Relaxed structures: Ti4RuFe3

The Fe and Ru atoms of Ti4RuFe3 were arranged in different patterns on the sites that they share. All patterns used one cell of 16 atoms with 8 of these sites, and the atoms and the lattice relaxed.

Ti4RuFe3 (P4/mmm), relaxed in PBEsol (VASP):
{"group": "P4/mmm", "cell": {"a": 2.949, "c": 11.801}, "sites": [["Fe", "1c", 0.5, 0.5, 0], ["Fe", "2h", 0.5, 0.5, 0.2457], ["Ru", "1d", 0.5, 0.5, 0.5], ["Ti", "2g", 0, 0, 0.1226], ["Ti", "2g", 0, 0, 0.3684]]}

Ti4RuFe3 (I4/mmm), I4/mmm order with 50% unlike pairs, relaxed in PBEsol (VASP):
{"group": "I4/mmm", "cell": {"a": 4.17, "c": 23.627}, "sites": [["Fe", "2a", 0, 0, 0], ["Fe", "2b", 0, 0, 0.5], ["Fe", "4e", 0, 0, 0.2504], ["Fe", "4e", 0, 0, 0.375], ["Ru", "4e", 0, 0, 0.125], ["Ti", "8g", 0, 0.5, 0.0614], ["Ti", "8g", 0, 0.5, 0.1886]]}

Ti4RuFe3 (I4/mmm), I4/mmm order with 42% unlike pairs, relaxed in r2SCAN (VASP):
{"group": "I4/mmm", "cell": {"a": 4.209, "c": 23.837}, "sites": [["Fe", "4e", 0, 0, 0.1889], ["Fe", "4e", 0, 0, 0.3116], ["Fe", "4e", 0, 0, 0.4365], ["Ru", "4e", 0, 0, 0.0639], ["Ti", "4c", 0, 0.5, 0], ["Ti", "4d", 0, 0.5, 0.25], ["Ti", "8g", 0, 0.5, 0.1272]]}

Ti4RuFe3 (I4/mmm), I4/mmm order with 42% unlike pairs, relaxed in PBEsol (VASP):
{"group": "I4/mmm", "cell": {"a": 4.17, "c": 23.638}, "sites": [["Fe", "4e", 0, 0, 0.1889], ["Fe", "4e", 0, 0, 0.3115], ["Fe", "4e", 0, 0, 0.4364], ["Ru", "4e", 0, 0, 0.0639], ["Ti", "4c", 0, 0.5, 0], ["Ti", "4d", 0, 0.5, 0.25], ["Ti", "8g", 0, 0.5, 0.1274]]}
